Relaxed structures: Zr4O

In Zr4O, one O atom in 6 (site 1 of 2) was replaced by C or Cl. All runs used one cell of 30 atoms, in which the atoms and the lattice relaxed.

Zr4O (R-3), relaxed in vdW-DF2 (VASP):
{"group": "R-3", "cell": {"a": 5.753, "c": 31.749}, "sites": [["O", "3a", 0, 0, 0], ["O", "6c", 0, 0, 0.2498], ["Zr", "18f", 0.0006, 0.6689, 0.2073], ["Zr", "18f", 0.0019, 0.6611, 0.3747]]}

Zr4O (R-3), relaxed in HSE06 (our DFT code):
{"group": "R-3", "cell": {"a": 5.638, "c": 31.051}, "sites": [["O", "3a", 0, 0, 0], ["O", "6c", 0, 0, 0.2501], ["Zr", "18f", 0.0017, 0.6582, 0.3745], ["Zr", "18f", 0.0018, 0.6723, 0.2076]]}

C substituting for O (site 1 of 2) in Zr4O (R-3), 1 in 6, relaxed in r2SCAN (our DFT code):
{"group": "R-3", "cell": {"a": 5.663, "c": 62.507}, "sites": [["C", "3a", 0, 0, 0], ["O", "3b", 0, 0, 0.5], ["O", "6c", 0, 0, 0.1252], ["O", "6c", 0, 0, 0.3758], ["Zr", "18f", 0.0001, 0.3288, 0.6032], ["Zr", "18f", 0.0012, 0.6708, 0.8958], ["Zr", "18f", 0.0017, 0.6589, 0.8128], ["Zr", "18f", 0.0017, 0.3453, 0.6878]]}

C substituting for O (site 1 of 2) in Zr4O (R-3), 1 in 6, relaxed in PBEsol (our DFT code):
{"group": "R-3", "cell": {"a": 5.592, "c": 61.908}, "sites": [["C", "3a", 0, 0, 0], ["O", "3b", 0, 0, 0.5], ["O", "6c", 0, 0, 0.1251], ["O", "6c", 0, 0, 0.3759], ["Zr", "18f", 0.0004, 0.3301, 0.6033], ["Zr", "18f", 0.0009, 0.6697, 0.8958], ["Zr", "18f", 0.0011, 0.3437, 0.6878], ["Zr", "18f", 0.0017, 0.6597, 0.8127]]}

C substituting for O (site 1 of 2) in Zr4O (R-3), 1 in 6, relaxed in vdW-DF2 (VASP):
{"group": "R-3", "cell": {"a": 5.76, "c": 63.72}, "sites": [["C", "3a", 0, 0, 0], ["O", "3b", 0, 0, 0.5], ["O", "6c", 0, 0, 0.1251], ["O", "6c", 0, 0, 0.3758], ["Zr", "18f", 0.0005, 0.3308, 0.6031], ["Zr", "18f", 0.0008, 0.6688, 0.8961], ["Zr", "18f", 0.0019, 0.6612, 0.8127], ["Zr", "18f", 0.0022, 0.3439, 0.6876]]}

C substituting for O (site 1 of 2) in Zr4O (R-3), 1 in 6, relaxed in HSE06 (our DFT code):
{"group": "R-3", "cell": {"a": 5.647, "c": 62.401}, "sites": [["C", "3a", 0, 0, 0], ["O", "3b", 0, 0, 0.5], ["O", "6c", 0, 0, 0.1253], ["O", "6c", 0, 0, 0.3758], ["Zr", "18f", 0.0005, 0.6727, 0.3969], ["Zr", "18f", 0.0016, 0.6582, 0.8129], ["Zr", "18f", 0.0019, 0.6723, 0.8959], ["Zr", "18f", 0.002, 0.3463, 0.6877]]}

Cl substituting for O (site 1 of 2) in Zr4O (R-3), 1 in 6, relaxed in r2SCAN (our DFT code):
{"group": "R-3", "cell": {"a": 5.682, "c": 63.137}, "sites": [["Cl", "3a", 0, 0, 0], ["O", "3b", 0, 0, 0.5], ["O", "6c", 0, 0, 0.1258], ["O", "6c", 0, 0, 0.3774], ["Zr", "18f", 0.0003, 0.329, 0.6021], ["Zr", "18f", 0.0013, 0.6719, 0.8951], ["Zr", "18f", 0.0017, 0.6586, 0.8131], ["Zr", "18f", 0.0045, 0.3507, 0.0233]]}

Cl substituting for O (site 1 of 2) in Zr4O (R-3), 1 in 6, relaxed in PBEsol (our DFT code):
{"group": "R-3", "cell": {"a": 5.608, "c": 62.571}, "sites": [["Cl", "3a", 0, 0, 0], ["O", "3b", 0, 0, 0.5], ["O", "6c", 0, 0, 0.1257], ["O", "6c", 0, 0, 0.3776], ["Zr", "18f", 0.0009, 0.3302, 0.6021], ["Zr", "18f", 0.001, 0.6707, 0.8951], ["Zr", "18f", 0.0017, 0.6594, 0.813], ["Zr", "18f", 0.004, 0.3515, 0.0232]]}

Cl substituting for O (site 1 of 2) in Zr4O (R-3), 1 in 6, relaxed in vdW-DF2 (VASP):
{"group": "R-3", "cell": {"a": 5.783, "c": 64.519}, "sites": [["Cl", "3a", 0, 0, 0], ["O", "3b", 0, 0, 0.5], ["O", "6c", 0, 0, 0.1258], ["O", "6c", 0, 0, 0.3778], ["Zr", "18f", 0.0009, 0.3311, 0.8952], ["Zr", "18f", 0.001, 0.6697, 0.6017], ["Zr", "18f", 0.0017, 0.649, 0.0236], ["Zr", "18f", 0.002, 0.3412, 0.8131]]}

Cl substituting for O (site 1 of 2) in Zr4O (R-3), 1 in 6, relaxed in HSE06 (our DFT code):
{"group": "R-3", "cell": {"a": 5.664, "c": 63.02}, "sites": [["Cl", "3a", 0, 0, 0], ["O", "3b", 0, 0, 0.5], ["O", "6c", 0, 0, 0.1258], ["O", "6c", 0, 0, 0.3774], ["Zr", "18f", 0.001, 0.3283, 0.3979], ["Zr", "18f", 0.0018, 0.344, 0.8132], ["Zr", "18f", 0.002, 0.3288, 0.8952], ["Zr", "18f", 0.0062, 0.6563, 0.0232]]}
